Relaxed structures: BaO

Films of BaO with (001) faces were cut to different thicknesses. Each has the bulk's composition, and bare surfaces. The in-plane lattice was held at the bulk's, and all atoms relaxed.

The (001) surface of BaO (Fm-3m), 8.4 Å film, relaxed in r2SCAN (VASP):
6
Lattice="3.9482 0 0 0 3.9482 0 0 0 18.571" pbc="T T F"
Ba 1.974 1.974 6.528
O 0 0 6.618
Ba 0 0 9.286
O 1.974 1.974 9.286
O 0 0 11.953
Ba 1.974 1.974 12.043
